Relaxed structures: Mn3Ga

In Mn3Ga, one Mn atom in 18 was replaced by Na, Zr or Hf. All runs used one cell of 24 atoms, in which the atoms and the lattice relaxed.

Mn3Ga (P63/mmc), spin-polarized, not the ground state, relaxed in HSE06:
{"group": "P6_3/mmc", "cell": {"a": 5.767, "c": 4.658}, "sites": [["Ga", "2d", "1/3", "2/3", 0.75], ["Mn", "6h", 0.1681, 0.3361, 0.25]]}

Na substituting for Mn in Mn3Ga (P63/mmc), 1 in 18, spin-polarized, not the ground state, relaxed in PBEsol (doubtful):
24
Lattice="5.2866 0 4.191 -2.636 4.3499 4.182 -2.636 -4.3499 4.182" pbc="T T T"
Mn 1.161 0.662 3.138
Mn -1.281 0.788 3.115
Mn -0.007 -1.422 3.153
Mn -1.275 -0.711 5.124
Mn -2.635 -2.968 5.228
Ga -0.04 -2.981 5.246
Mn 1.367 -0.771 5.188
Ga -2.635 1.395 5.228
Mn 0.039 1.372 5.227
Ga 2.693 1.368 5.219
Mn -1.384 3.584 5.187
Mn 4.037 -0.766 5.278
Mn 1.492 -3.688 7.327
Ga -2.643 -1.372 7.304
Na 0.009 -1.406 7.324
Ga 2.66 -1.372 7.344
Mn -3.988 0.788 7.342
Mn -1.33 0.855 7.343
Mn 1.347 0.855 7.305
Mn 2.66 2.927 7.312
Ga 0.009 2.972 7.324
Mn -0.022 1.372 9.421
Mn -1.35 -0.771 9.459
Mn 1.292 -0.711 9.524

Na substituting for Mn in Mn3Ga (P63/mmc), 1 in 18, spin-polarized, not the ground state, relaxed in HSE06:
24
Lattice="5.8189 0 4.6825 -2.9016 5.0301 4.6727 -2.9016 -5.0301 4.6727" pbc="T T T"
Mn 0.025 -1.682 3.515
Mn -1.453 0.842 3.514
Mn 1.45 0.831 3.487
Ga -0.001 -3.389 5.767
Mn -2.9 -3.333 5.842
Mn -1.465 -0.836 5.819
Mn 1.491 -0.828 5.834
Ga -2.9 1.684 5.842
Mn 0.034 1.685 5.847
Mn -1.444 4.175 5.823
Mn 4.364 -0.855 5.871
Ga 2.921 1.641 5.927
Mn 1.47 -4.199 8.206
Ga -2.978 -1.676 8.18
Na 0.009 -1.69 8.183
Ga 2.996 -1.676 8.186
Mn -4.347 0.842 8.169
Mn -1.456 0.864 8.16
Mn 1.474 0.864 8.206
Mn 2.895 3.348 8.179
Ga 0.009 3.367 8.183
Mn -1.473 -0.828 10.532
Mn 1.484 -0.836 10.547
Mn -0.016 1.685 10.519

Zr substituting for Mn in Mn3Ga (P63/mmc), 1 in 18, spin-polarized, not the ground state, relaxed in PBEsol:
24
Lattice="5.4788 0 4.1282 -2.7444 4.2175 4.1342 -2.7444 -4.2175 4.1342" pbc="T T T"
Mn -0.047 -1.198 3.087
Mn -1.298 0.842 3.109
Mn 1.259 0.776 3.113
Ga -0.037 -2.981 5.142
Mn 1.351 -0.869 5.059
Mn -1.41 -0.837 5.09
Mn 4.18 -0.843 5.118
Mn -2.745 -3.033 5.167
Mn -0.003 1.169 5.186
Ga 2.769 1.236 5.187
Ga -2.745 1.28 5.167
Mn -1.447 3.374 5.21
Mn 1.474 -3.441 7.215
Ga 2.77 -1.258 7.161
Zr -0.006 -1.136 7.231
Mn -4.192 0.842 7.226
Mn -1.417 0.953 7.229
Mn 1.405 0.953 7.234
Ga -0.006 2.947 7.231
Mn 2.78 3.019 7.242
Ga -2.782 -1.258 7.302
Mn -0.009 1.169 9.277
Mn -1.363 -0.869 9.403
Mn 1.398 -0.837 9.373

Zr substituting for Mn in Mn3Ga (P63/mmc), 1 in 18, spin-polarized, not the ground state, relaxed in HSE06 (doubtful):
24
Lattice="5.8118 0 4.6532 -2.9152 5.0049 4.6649 -2.9152 -5.0049 4.6649" pbc="T T T"
Mn -0.033 -1.67 3.5
Mn -1.419 0.851 3.478
Mn 1.486 0.852 3.493
Ga -0.03 -3.363 5.789
Mn -2.917 -3.302 5.83
Mn 1.486 -0.866 5.798
Mn 4.351 -0.859 5.805
Mn -1.494 -0.817 5.799
Ga -2.917 1.679 5.83
Mn -1.458 4.146 5.844
Mn 0.021 1.642 5.86
Ga 2.924 1.642 5.86
Ga 2.93 -1.668 8.143
Mn 1.52 0.829 8.147
Mn 2.927 3.335 8.149
Mn 1.407 -4.153 8.156
Ga -2.951 -1.668 8.17
Zr -0.011 -1.575 8.157
Mn -1.541 0.829 8.167
Mn -4.415 0.851 8.182
Ga -0.011 3.325 8.157
Mn -1.508 -0.866 10.515
Mn 1.472 -0.817 10.514
Mn -0.042 1.642 10.453

Hf substituting for Mn in Mn3Ga (P63/mmc), 1 in 18, spin-polarized, not the ground state, relaxed in PBEsol:
24
Lattice="5.4975 0 4.1177 -2.7534 4.2019 4.1234 -2.7534 -4.2019 4.1234" pbc="T T T"
Mn -0.048 -1.186 3.083
Mn 1.263 0.789 3.105
Mn -1.306 0.852 3.096
Mn 1.357 -0.876 5.048
Ga -0.035 -2.976 5.137
Mn -1.416 -0.853 5.076
Mn 4.193 -0.849 5.107
Mn -2.754 -3.032 5.154
Mn -0.006 1.151 5.18
Ga 2.777 1.226 5.165
Ga -2.754 1.263 5.154
Mn -1.451 3.353 5.195
Ga 2.77 -1.242 7.141
Mn 1.479 -3.413 7.196
Hf -0.005 -1.13 7.213
Mn -4.202 0.852 7.211
Mn -1.422 0.963 7.214
Mn 1.411 0.963 7.211
Ga -0.005 2.949 7.213
Mn 2.79 3.016 7.218
Ga -2.78 -1.242 7.284
Mn -0.004 1.151 9.245
Mn 1.405 -0.853 9.35
Mn -1.368 -0.876 9.377

Hf substituting for Mn in Mn3Ga (P63/mmc), 1 in 18, spin-polarized, not the ground state, relaxed in HSE06 (doubtful):
24
Lattice="5.802 0 4.6512 -2.9048 5.0004 4.6558 -2.9048 -5.0004 4.6558" pbc="T T T"
Mn -0.03 -1.669 3.49
Mn -1.42 0.849 3.477
Mn 1.488 0.854 3.49
Ga -0.022 -3.354 5.784
Mn -2.905 -3.3 5.819
Mn 1.478 -0.863 5.794
Mn 4.339 -0.852 5.802
Mn -1.479 -0.826 5.798
Ga -2.905 1.668 5.819
Mn 0.018 1.653 5.842
Mn -1.444 4.149 5.832
Ga 2.918 1.646 5.85
Mn 1.408 -4.146 8.144
Ga 2.921 -1.662 8.135
Hf -0.004 -1.59 8.145
Mn 1.512 0.822 8.134
Ga -0.004 3.32 8.145
Mn 2.926 3.331 8.144
Ga -2.93 -1.662 8.155
Mn -4.391 0.849 8.162
Mn -1.521 0.822 8.156
Mn -0.026 1.653 10.448
Mn -1.487 -0.863 10.496
Mn 1.471 -0.826 10.492
